Relaxed structures: BaTaRhO6

Films of BaTaRhO6 with (11-20) faces were cut to different thicknesses. Each has the bulk's composition, and bare surfaces. The in-plane lattice was held at the bulk's, and all atoms relaxed.

The (11-20) surface of BaTaRhO6 (P312), 5.3 Å film, spin-polarized, relaxed in r2SCAN:
18
Lattice="5.747 0 0 0 9.1359 0 0 0 17.6665" pbc="T T F"
O 1.288 6.608 6.312
O 2.144 2.759 6.89
Ta 2.071 7.669 7.512
O 1.102 0.196 7.567
O 3.623 9.049 7.57
Ba 0.298 4.582 7.775
Rh 2.624 1.44 7.962
O 3.679 6.345 7.976
O 4.366 2.465 8.528
O 1.381 7.033 9.139
O 2.068 1.777 9.691
Rh 3.123 6.008 9.704
Ba 5.449 0.014 9.892
O 2.124 4.481 10.096
O 4.645 4.764 10.1
Ta 3.676 3.101 10.155
O 3.603 7.327 10.776
O 4.459 2.04 11.354

The (11-20) surface of BaTaRhO6 (P312), 5.3 Å film, spin-polarized, relaxed in PBEsol:
18
Lattice="5.6985 0 0 0 9.1015 0 0 0 17.6665" pbc="T T F"
O 1.27 6.55 6.363
O 2.103 2.761 6.906
Ta 2.067 7.625 7.549
O 1.092 0.189 7.567
O 3.605 9.028 7.596
Ba 0.315 4.562 7.809
Rh 2.588 1.44 7.977
O 3.698 6.332 7.97
O 4.333 2.471 8.484
O 1.365 7.022 9.182
O 2 1.782 9.696
Rh 3.111 5.99 9.69
Ba 5.384 0.011 9.858
Ta 3.631 3.074 10.118
O 2.093 4.477 10.071
O 4.607 4.739 10.1
O 3.595 7.312 10.76
O 4.428 1.999 11.303

The (11-20) surface of BaTaRhO6 (P312), 7.9 Å film, spin-polarized, relaxed in r2SCAN:
27
Lattice="5.747 0 0 0 9.1359 0 0 0 20.2939" pbc="T T F"
O 3.661 2.334 6.256
O 1.404 6.396 6.713
O 1.941 0.091 6.854
Rh 3.147 1.394 7.583
Ba 5.629 4.611 7.727
Ta 2.407 7.506 7.716
O 4.032 9.009 8.048
O 3.802 6.29 8.292
O 1.816 2.044 8.7
O 4.234 2.534 8.9
O 1.572 7.622 9.379
O 1.734 4.626 9.561
Ba 0 0.443 10.147
Ta 2.873 3.202 10.147
Rh 2.873 6.205 10.147
O 4.013 4.626 10.733
O 4.175 7.622 10.915
O 1.513 2.534 11.393
O 3.931 2.044 11.594
O 1.945 6.29 12.002
O 1.715 9.009 12.245
Ba 0.118 4.611 12.567
Ta 3.34 7.506 12.578
Rh 2.6 1.394 12.711
O 3.806 0.091 13.44
O 4.343 6.396 13.58
O 2.086 2.334 14.038

The (11-20) surface of BaTaRhO6 (P312), 7.9 Å film, spin-polarized, relaxed in PBEsol:
27
Lattice="5.6985 0 0 0 9.1015 0 0 0 20.2939" pbc="T T F"
O 3.705 2.335 6.287
O 1.399 6.361 6.744
O 1.945 0.086 6.869
Rh 3.15 1.384 7.598
Ba 5.595 4.583 7.733
Ta 2.403 7.479 7.748
O 4.029 8.954 8.058
O 3.795 6.25 8.327
O 1.809 2.048 8.705
O 4.229 2.529 8.916
O 1.558 7.604 9.413
O 1.722 4.631 9.557
Ba 0 0.459 10.147
Ta 2.849 3.183 10.147
Rh 2.849 6.19 10.147
O 3.976 4.631 10.737
O 4.141 7.604 10.881
O 1.47 2.529 11.378
O 3.89 2.048 11.589
O 1.903 6.25 11.967
O 1.669 8.954 12.236
Ta 3.296 7.479 12.546
Ba 0.103 4.583 12.561
Rh 2.549 1.384 12.696
O 3.754 0.086 13.425
O 4.3 6.361 13.55
O 1.994 2.335 14.007

The (11-20) surface of BaTaRhO6 (P312), 10.5 Å film, spin-polarized, relaxed in r2SCAN:
36
Lattice="5.747 0 0 0 9.1359 0 0 0 22.9213" pbc="T T F"
O 2.644 2.431 6.26
O 1.622 6.314 6.664
O 1.428 0.052 7.268
Rh 2.736 1.464 7.652
Ta 2.37 7.538 7.735
O 3.821 9.119 7.728
Ba 5.67 4.675 7.93
O 3.969 6.566 8.441
O 4.099 2.575 8.626
O 1.708 1.98 9.081
O 1.99 4.582 9.406
O 1.524 7.331 9.395
Ba 5.576 0.138 9.898
Rh 2.969 6.089 10.117
Ta 3.072 3.137 10.278
O 4.289 4.572 10.663
O 3.766 1.514 11.112
O 3.88 7.578 11.134
O 1.867 3.01 11.787
O 1.981 6.082 11.809
O 1.458 0.004 12.258
Ta 2.675 7.705 12.643
Rh 2.778 1.521 12.805
Ba 0.171 4.706 13.023
O 3.757 0.014 13.516
O 4.223 2.763 13.527
O 4.039 6.548 13.84
O 1.648 7.143 14.295
O 1.778 1.998 14.48
Ba 0.077 0.107 14.991
Ta 3.377 2.97 15.186
O 1.926 4.551 15.194
Rh 3.011 6.032 15.269
O 4.319 4.62 15.654
O 4.125 1.746 16.257
O 3.103 6.999 16.662

The (11-20) surface of BaTaRhO6 (P312), 10.5 Å film, spin-polarized, relaxed in PBEsol (doubtful):
36
Lattice="5.6985 0 0 0 9.1015 0 0 0 22.9213" pbc="T T F"
O 2.688 2.395 6.267
O 1.549 6.278 6.728
O 1.412 0.05 7.3
Rh 2.725 1.444 7.679
Ta 2.33 7.493 7.796
O 3.793 9.055 7.783
Ba 5.601 4.643 7.96
O 3.941 6.515 8.438
O 4.078 2.558 8.655
O 1.676 2.004 9.083
O 1.957 4.575 9.409
O 1.488 7.324 9.467
Ba 5.535 0.177 9.906
Rh 2.948 6.077 10.124
Ta 3.03 3.143 10.283
O 4.268 4.578 10.645
O 3.705 1.494 11.101
O 3.863 7.56 11.115
O 1.836 3.009 11.807
O 1.994 6.044 11.821
O 1.43 0.027 12.276
Ta 2.668 7.693 12.638
Rh 2.751 1.527 12.797
Ba 0.164 4.728 13.015
O 3.741 0.024 13.512
O 4.21 2.773 13.454
O 4.022 6.554 13.839
O 1.62 7.109 14.266
O 1.758 1.964 14.483
Ba 0.097 0.092 14.961
Ta 3.368 2.942 15.126
O 1.905 4.505 15.138
Rh 2.974 5.995 15.243
O 4.286 4.601 15.622
O 4.15 1.727 16.193
O 3.011 6.946 16.654
